Relaxed structures: HfTi4Se10

Biaxial strain was applied to HfTi4Se10 in the (0001) plane. Positive strain is tensile. The atoms and the rest of the lattice relaxed, so that the only stress is the imposed one.

HfTi4Se10 (P-3m1), -2.4% biaxial strain in the (0001) plane, relaxed in PBE+D3(BJ) (VASP):
{"group": "P-3m1", "cell": {"a": 3.449, "c": 29.751}, "sites": [["Hf", "1b", 0, 0, 0.5], ["Se", "2d", "1/3", "2/3", 0.1515], ["Se", "2d", "1/3", "2/3", 0.3491], ["Se", "2d", "1/3", "2/3", 0.5574], ["Se", "2d", "1/3", "2/3", 0.7563], ["Se", "2d", "1/3", "2/3", 0.9539], ["Ti", "2c", 0, 0, 0.0988], ["Ti", "2c", 0, 0, 0.2964]]}

HfTi4Se10 (P-3m1), -1.2% biaxial strain in the (0001) plane, relaxed in PBE+D3(BJ) (VASP):
{"group": "P-3m1", "cell": {"a": 3.491, "c": 29.574}, "sites": [["Hf", "1b", 0, 0, 0.5], ["Se", "2d", "1/3", "2/3", 0.1511], ["Se", "2d", "1/3", "2/3", 0.3488], ["Se", "2d", "1/3", "2/3", 0.557], ["Se", "2d", "1/3", "2/3", 0.7561], ["Se", "2d", "1/3", "2/3", 0.9537], ["Ti", "2c", 0, 0, 0.0988], ["Ti", "2c", 0, 0, 0.2964]]}

HfTi4Se10 (P-3m1), +1.2% biaxial strain in the (0001) plane, relaxed in PBE+D3(BJ) (VASP):
{"group": "P-3m1", "cell": {"a": 3.576, "c": 29.245}, "sites": [["Hf", "1b", 0, 0, 0.5], ["Se", "2d", "1/3", "2/3", 0.1505], ["Se", "2d", "1/3", "2/3", 0.3479], ["Se", "2d", "1/3", "2/3", 0.5563], ["Se", "2d", "1/3", "2/3", 0.7557], ["Se", "2d", "1/3", "2/3", 0.9531], ["Ti", "2c", 0, 0, 0.0987], ["Ti", "2c", 0, 0, 0.2962]]}

HfTi4Se10 (P-3m1), +2.4% biaxial strain in the (0001) plane, relaxed in PBE+D3(BJ) (VASP):
{"group": "P-3m1", "cell": {"a": 3.619, "c": 29.065}, "sites": [["Hf", "1b", 0, 0, 0.5], ["Se", "2d", "1/3", "2/3", 0.1501], ["Se", "2d", "1/3", "2/3", 0.3474], ["Se", "2d", "1/3", "2/3", 0.556], ["Se", "2d", "1/3", "2/3", 0.7556], ["Se", "2d", "1/3", "2/3", 0.9529], ["Ti", "2c", 0, 0, 0.0986], ["Ti", "2c", 0, 0, 0.296]]}

HfTi4Se10 (P-3m1), +2.4% biaxial strain in the (0001) plane, other dimensions held, relaxed in PBE+D3(BJ) (VASP):
{"group": "P-3m1", "cell": {"a": 3.619, "c": 29.414}, "sites": [["Hf", "1b", 0, 0, 0.5], ["Se", "2d", "1/3", "2/3", 0.1496], ["Se", "2d", "1/3", "2/3", 0.3469], ["Se", "2d", "1/3", "2/3", 0.5554], ["Se", "2d", "1/3", "2/3", 0.7552], ["Se", "2d", "1/3", "2/3", 0.9525], ["Ti", "2c", 0, 0, 0.0986], ["Ti", "2c", 0, 0, 0.2959]]}
